HfPdGeSi (P21/m)

This crystal was modelled from HfNiGeSi (P21/m; itself made from NiSi by substitution) by replacing Ni by Pd.

Method
VASP relaxed the cell in PBEsol, with PBE PAW potentials (Si, Ge_d, Pd, Hf_pv), a 500 eV cutoff, Gaussian smearing of 0.1 eV. A copy was also relaxed with the machine-learned potential MACE-MPA-0.

Computing times, on virtual CPUs of a shared server
Method | k-points | One run
PBEsol (VASP) | 7×10×6 | 2.2 min on 4 CPUs
MACE-MPA-0 | n/a | under 1 s on 1 CPU
One run is the wall time to compute the 8-atom cell from scratch, at fixed geometry with those k-points, plus any analysis of its bands, orbitals and charges, which differs between methods.

The cell's proportions changed by 33% as it relaxed. The density of states is a broadened average over interpolated bands, and can be 20% or more from the value at the Fermi level itself.

Structure
Monoclinic, P21/m (No. 11), with a = 5.517 Å, b = 3.832 Å, c = 6.347 Å, β = 90.3°
Si 2e (0.838, 1/4, 0.252)
Pd 2e (0.188, 1/4, 0.505)
Ge 2e (0.402, 3/4, 0.317)
Hf 2e (0.264, 1/4, 0.021)

Properties
Property | Method and value
Formation energy (eV/atom) | PBEsol gives −0.489, MACE-MPA-0 gives −0.434
Volume per atom (Å³) | PBEsol gives 16.77, MACE-MPA-0 gives 17.64
Bulk modulus (GPa) | MACE-MPA-0 gives 111
Density of states at E_F (states/eV per atom) | PBEsol gives 0.40

It has no band gap in PBEsol, and the states at the Fermi level are mainly Hf d and Pd d.

Stability
At 0 K, MACE-MPA-0 finds no imaginary vibration in a supercell of 64 atoms.